Computed properties of GaAlSb2 (Pmm2)

This crystal was modelled from GaAlP2 (Pmm2; itself made from GaP by substitution) by replacing P by Sb.

Method
We optimised the atoms and lattice with plane-wave r2SCAN in our DFT code, keeping the symmetry. We then ran the hybrid HSE06 (VASP) on the result.

Computing times, on virtual CPUs of a shared AMD EPYC server
Method | k-points | One run
r2SCAN (our DFT code) | 6×2×5 | 2.2 min on 1 CPU
r2SCAN+D4 (our DFT code) | 6×2×5 | 54 s on 1 CPU
MGGAC (VASP) | 6×2×5 | not given
HSE06 (VASP) | 4×1×3 | not given
DD-r2SCANH (VASP) | 4×1×3 | not given
One run is the wall time to compute the 12-atom cell from scratch, at fixed geometry with those k-points, plus any analysis of its bands, orbitals and charges, which differs between methods. One run of DD-r2SCANH (VASP) leaves out the run for its permittivity.

Spin-orbit coupling is left out of the properties listed below, though the crystal holds Sb. For the thermal conductivity, force constants were fitted to randomly displaced supercells, with k-meshes of their own, for the phonons' Boltzmann equation with three-phonon, four-phonon and isotope scattering. The crystal is perfect, ordered and at its 0 K volume, and conduction and scattering by electrons are left out. With r2SCAN or PBEsol, half of about 90 measured crystals came within a fifth and nine in ten within a factor of 2, not counting the softest and most anharmonic, for which no value is given. A random alloy can conduct several times less than an ordered one, and tens of times less if its masses differ widely. A learned potential lacks long-range dipole forces, and is typically 10 to 25% from DFT.

Structure
data_GaAlSb2
_symmetry_space_group_name_H-M 'Pmm2'
_symmetry_Int_Tables_number 25
_cell_length_a 4.357
_cell_length_b 13.071
_cell_length_c 6.143
_cell_angle_alpha 90
_cell_angle_beta 90
_cell_angle_gamma 90
loop_
_atom_site_label
_atom_site_fract_x
_atom_site_fract_y
_atom_site_fract_z
Al1 0 0 0.9992
Al2 0.5 0.1678 0.4994
Sb1 0 0.1678 0.2484
Sb2 0 0.5 0.2522
Sb3 0.5 0.3344 0.7515
Sb4 0.5 0 0.7481
Ga1 0 0.3348 0.0003
Ga2 0.5 0.5 0.5011

Properties
Band gap (eV): r2SCAN gives 0.97, HSE06 gives 1.27
Formation energy (eV/atom): r2SCAN gives −0.248
Volume per atom (Å³): r2SCAN gives 29.16
Mean lattice thermal conductivity at 300 K (W/(m K)): r2SCAN gives 35.4

In r2SCAN the valence edge is mainly Sb p. LDA in the program VASP disagrees on the band gap, giving 0.48 eV. MGGAC in the program VASP disagrees on the band gap, giving 1.64 eV.

Stability
At 0 K, r2SCAN finds no imaginary vibration at the zone centre.